Relaxed structures: NaSbSeTe

In a sheet of NaSbSeTe, every Na atom was replaced by Li or K. Each began in the structure of NaSbSeTe, and the atoms and the in-plane lattice relaxed within its symmetry.

A sheet of LiSbSeTe, unstable to distortion according to a learned potential, relaxed in PBEsol (VASP):
8
Lattice="0 -4.1827 0 4.1729 0 0 0 0 22.1001" pbc="T T F"
Te 0 -0.957 6.531
Sb 2.086 -3.157 7.139
Li 0 -1.198 9.627
Se 2.086 -3.053 9.658
Se 0 -0.962 12.442
Li 2.086 -3.29 12.473
Sb 0 -1.065 14.961
Te 2.086 -3.049 15.569

A sheet of KSbSeTe, relaxed in PBEsol (VASP):
8
Lattice="0 -4.5799 0 4.3395 0 0 0 0 23.1618" pbc="T T F"
Te 0 -0.867 6.588
Sb 2.17 -3.574 7.208
Se 2.17 -3.51 9.732
K 0 -1.209 10.042
K 2.17 -3.499 13.12
Se 0 -1.22 13.43
Sb 0 -1.285 15.954
Te 2.17 -3.156 16.574
